Relaxed structures: Sr2TiSnO6

In Sr2TiSnO6, every Ti atom was replaced by Zr, Ru or Hf. Each began in the structure of Sr2TiSnO6, and the atoms and the lattice relaxed within its symmetry.

Sr2ZrSnO6 (Fm-3m), held on the lattice of Sr2TiSnO6, relaxed in PBEsol (VASP):
{"group": "Fm-3m", "cell": {"a": 7.961}, "sites": [["O", "24e", 0, 0, 0.2514], ["Sn", "4b", 0, 0, 0.5], ["Sr", "8c", 0.25, 0.25, 0.25], ["Zr", "4a", 0, 0, 0]]}
